Relaxed structures: La4InSnGe4

In La4InSnGe4, every Ge atom was replaced by Si or Pb. Each began in the structure of La4InSnGe4, and the atoms and the lattice relaxed within its symmetry.

La4InSnSi4 (P4/m), held on the lattice of La4InSnGe4, relaxed in PBE:
{"group": "P4/m", "cell": {"a": 7.739, "c": 4.46}, "sites": [["In", "1c", 0.5, 0.5, 0], ["La", "4k", 0.1797, 0.3172, 0.5], ["Si", "4j", 0.1104, 0.6092, 0], ["Sn", "1a", 0, 0, 0]]}
